Relaxed structures: Ga2AlP3

In Ga2AlP3, every P atom was replaced by As or Sb. Each began in the structure of Ga2AlP3, and the atoms and the lattice relaxed within its symmetry.

Ga2AlP3 (P3m1), relaxed in r2SCAN (our DFT code):
{"group": "P3m1", "cell": {"a": 3.862, "c": 18.911}, "sites": [["Al", "1a", 0, 0, 0.8338], ["Al", "1c", "2/3", "1/3", 0.6663], ["Ga", "1a", 0, 0, 0.3332], ["Ga", "1b", "1/3", "2/3", 0.0006], ["Ga", "1b", "1/3", "2/3", 0.4993], ["Ga", "1c", "2/3", "1/3", 0.1669], ["P", "1a", 0, 0, 0.2084], ["P", "1a", 0, 0, 0.7083], ["P", "1b", "1/3", "2/3", 0.3746], ["P", "1b", "1/3", "2/3", 0.8755], ["P", "1c", "2/3", "1/3", 0.0421], ["P", "1c", "2/3", "1/3", 0.5411]]}

Ga2AlP3 (P3m1), relaxed in PBE+D3(BJ) (GPAW):
{"group": "P3m1", "cell": {"a": 3.874, "c": 18.962}, "sites": [["Al", "1a", 0, 0, 0.8329], ["Al", "1c", "2/3", "1/3", 0.6673], ["Ga", "1a", 0, 0, 0.3336], ["Ga", "1b", "1/3", "2/3", 0.5007], ["Ga", "1b", "1/3", "2/3", 0.9992], ["Ga", "1c", "2/3", "1/3", 0.1665], ["P", "1a", 0, 0, 0.2084], ["P", "1a", 0, 0, 0.7082], ["P", "1b", "1/3", "2/3", 0.3755], ["P", "1b", "1/3", "2/3", 0.8736], ["P", "1c", "2/3", "1/3", 0.0412], ["P", "1c", "2/3", "1/3", 0.543]]}

Ga2AlP3 (P3m1), relaxed in r2SCAN+D3(BJ) (our DFT code):
{"group": "P3m1", "cell": {"a": 3.845, "c": 18.829}, "sites": [["Al", "1a", 0, 0, 0.8338], ["Al", "1c", "2/3", "1/3", 0.6663], ["Ga", "1a", 0, 0, 0.3332], ["Ga", "1b", "1/3", "2/3", 0.0006], ["Ga", "1b", "1/3", "2/3", 0.4993], ["Ga", "1c", "2/3", "1/3", 0.1669], ["P", "1a", 0, 0, 0.2084], ["P", "1a", 0, 0, 0.7083], ["P", "1b", "1/3", "2/3", 0.3745], ["P", "1b", "1/3", "2/3", 0.8755], ["P", "1c", "2/3", "1/3", 0.0421], ["P", "1c", "2/3", "1/3", 0.5411]]}

Ga2AlAs3 (P3m1), relaxed in PBE+D3(BJ) (GPAW):
{"group": "P3m1", "cell": {"a": 4.026, "c": 19.703}, "sites": [["Al", "1a", 0, 0, 0.8331], ["Al", "1c", "2/3", "1/3", 0.6672], ["As", "1a", 0, 0, 0.2084], ["As", "1a", 0, 0, 0.7083], ["As", "1b", "1/3", "2/3", 0.3754], ["As", "1b", "1/3", "2/3", 0.8738], ["As", "1c", "2/3", "1/3", 0.0413], ["As", "1c", "2/3", "1/3", 0.5427], ["Ga", "1a", 0, 0, 0.3336], ["Ga", "1b", "1/3", "2/3", 0.5005], ["Ga", "1b", "1/3", "2/3", 0.9993], ["Ga", "1c", "2/3", "1/3", 0.1665]]}

Ga2AlAs3 (P3m1), relaxed in r2SCAN+D3(BJ) (our DFT code):
{"group": "P3m1", "cell": {"a": 3.992, "c": 19.54}, "sites": [["Al", "1a", 0, 0, 0.8337], ["Al", "1c", "2/3", "1/3", 0.6666], ["As", "1a", 0, 0, 0.2083], ["As", "1a", 0, 0, 0.7083], ["As", "1b", "1/3", "2/3", 0.3748], ["As", "1b", "1/3", "2/3", 0.8751], ["As", "1c", "2/3", "1/3", 0.0419], ["As", "1c", "2/3", "1/3", 0.5415], ["Ga", "1a", 0, 0, 0.3333], ["Ga", "1b", "1/3", "2/3", 0.0002], ["Ga", "1b", "1/3", "2/3", 0.4996], ["Ga", "1c", "2/3", "1/3", 0.1668]]}

Ga2AlSb3 (P3m1), relaxed in r2SCAN (our DFT code):
{"group": "P3m1", "cell": {"a": 4.349, "c": 21.276}, "sites": [["Al", "1a", 0, 0, 0.8341], ["Al", "1c", "2/3", "1/3", 0.6661], ["Ga", "1a", 0, 0, 0.3331], ["Ga", "1b", "1/3", "2/3", 0.001], ["Ga", "1b", "1/3", "2/3", 0.4989], ["Ga", "1c", "2/3", "1/3", 0.167], ["Sb", "1a", 0, 0, 0.2083], ["Sb", "1a", 0, 0, 0.7083], ["Sb", "1b", "1/3", "2/3", 0.3743], ["Sb", "1b", "1/3", "2/3", 0.876], ["Sb", "1c", "2/3", "1/3", 0.0423], ["Sb", "1c", "2/3", "1/3", 0.5405]]}

Ga2AlSb3 (P3m1), relaxed in PBE+D3(BJ) (GPAW):
{"group": "P3m1", "cell": {"a": 4.34, "c": 21.223}, "sites": [["Al", "1a", 0, 0, 0.8337], ["Al", "1c", "2/3", "1/3", 0.6665], ["Ga", "1a", 0, 0, 0.3333], ["Ga", "1b", "1/3", "2/3", 0.0004], ["Ga", "1b", "1/3", "2/3", 0.4996], ["Ga", "1c", "2/3", "1/3", 0.1669], ["Sb", "1a", 0, 0, 0.2083], ["Sb", "1a", 0, 0, 0.7083], ["Sb", "1b", "1/3", "2/3", 0.3747], ["Sb", "1b", "1/3", "2/3", 0.8752], ["Sb", "1c", "2/3", "1/3", 0.0419], ["Sb", "1c", "2/3", "1/3", 0.5413]]}

Ga2AlSb3 (P3m1), relaxed in r2SCAN+D3(BJ) (our DFT code):
{"group": "P3m1", "cell": {"a": 4.326, "c": 21.165}, "sites": [["Al", "1a", 0, 0, 0.8341], ["Al", "1c", "2/3", "1/3", 0.6661], ["Ga", "1a", 0, 0, 0.3331], ["Ga", "1b", "1/3", "2/3", 0.001], ["Ga", "1b", "1/3", "2/3", 0.4989], ["Ga", "1c", "2/3", "1/3", 0.167], ["Sb", "1a", 0, 0, 0.2083], ["Sb", "1a", 0, 0, 0.7083], ["Sb", "1b", "1/3", "2/3", 0.3743], ["Sb", "1b", "1/3", "2/3", 0.8761], ["Sb", "1c", "2/3", "1/3", 0.0423], ["Sb", "1c", "2/3", "1/3", 0.5405]]}

Ga2AlAs3 (P3m1), held on the lattice of Ga2AlP3, relaxed in r2SCAN (our DFT code):
{"group": "P3m1", "cell": {"a": 3.862, "c": 18.912}, "sites": [["Al", "1a", 0, 0, 0.8337], ["Al", "1c", "2/3", "1/3", 0.6665], ["As", "1a", 0, 0, 0.2083], ["As", "1a", 0, 0, 0.7083], ["As", "1b", "1/3", "2/3", 0.3747], ["As", "1b", "1/3", "2/3", 0.8752], ["As", "1c", "2/3", "1/3", 0.0419], ["As", "1c", "2/3", "1/3", 0.5414], ["Ga", "1a", 0, 0, 0.3332], ["Ga", "1b", "1/3", "2/3", 0.0003], ["Ga", "1b", "1/3", "2/3", 0.4995], ["Ga", "1c", "2/3", "1/3", 0.1668]]}

Ga2AlAs3 (P3m1), held on the lattice of Ga2AlP3, relaxed in PBE (Quantum ESPRESSO):
{"group": "P3m1", "cell": {"a": 3.893, "c": 19.057}, "sites": [["Al", "1a", 0, 0, 0.8334], ["Al", "1c", "2/3", "1/3", 0.6669], ["As", "1a", 0, 0, "5/24"], ["As", "1a", 0, 0, 0.7083], ["As", "1b", "1/3", "2/3", 0.375], ["As", "1b", "1/3", "2/3", 0.8746], ["As", "1c", "2/3", "1/3", 0.0416], ["As", "1c", "2/3", "1/3", 0.542], ["Ga", "1a", 0, 0, 0.3334], ["Ga", "1b", "1/3", "2/3", 0.5], ["Ga", "1b", "1/3", "2/3", 0.9999], ["Ga", "1c", "2/3", "1/3", 0.1666]]}

Ga2AlAs3 (P3m1), held on the lattice of Ga2AlP3, relaxed in PBE+D3(BJ) (GPAW):
{"group": "P3m1", "cell": {"a": 3.874, "c": 18.963}, "sites": [["Al", "1a", 0, 0, 0.8331], ["Al", "1c", "2/3", "1/3", 0.6674], ["As", "1a", 0, 0, 0.2083], ["As", "1a", 0, 0, 0.7082], ["As", "1b", "1/3", "2/3", 0.3754], ["As", "1b", "1/3", "2/3", 0.8737], ["As", "1c", "2/3", "1/3", 0.0412], ["As", "1c", "2/3", "1/3", 0.5428], ["Ga", "1a", 0, 0, 0.3336], ["Ga", "1b", "1/3", "2/3", 0.5005], ["Ga", "1b", "1/3", "2/3", 0.9992], ["Ga", "1c", "2/3", "1/3", 0.1664]]}

Ga2AlAs3 (P3m1), held on the lattice of Ga2AlP3, relaxed in r2SCAN+D3(BJ) (our DFT code):
{"group": "P3m1", "cell": {"a": 3.845, "c": 18.829}, "sites": [["Al", "1a", 0, 0, 0.8337], ["Al", "1c", "2/3", "1/3", 0.6665], ["As", "1a", 0, 0, 0.2083], ["As", "1a", 0, 0, "17/24"], ["As", "1b", "1/3", "2/3", 0.3747], ["As", "1b", "1/3", "2/3", 0.8752], ["As", "1c", "2/3", "1/3", 0.0419], ["As", "1c", "2/3", "1/3", 0.5414], ["Ga", "1a", 0, 0, 0.3332], ["Ga", "1b", "1/3", "2/3", 0.0004], ["Ga", "1b", "1/3", "2/3", 0.4995], ["Ga", "1c", "2/3", "1/3", 0.1668]]}
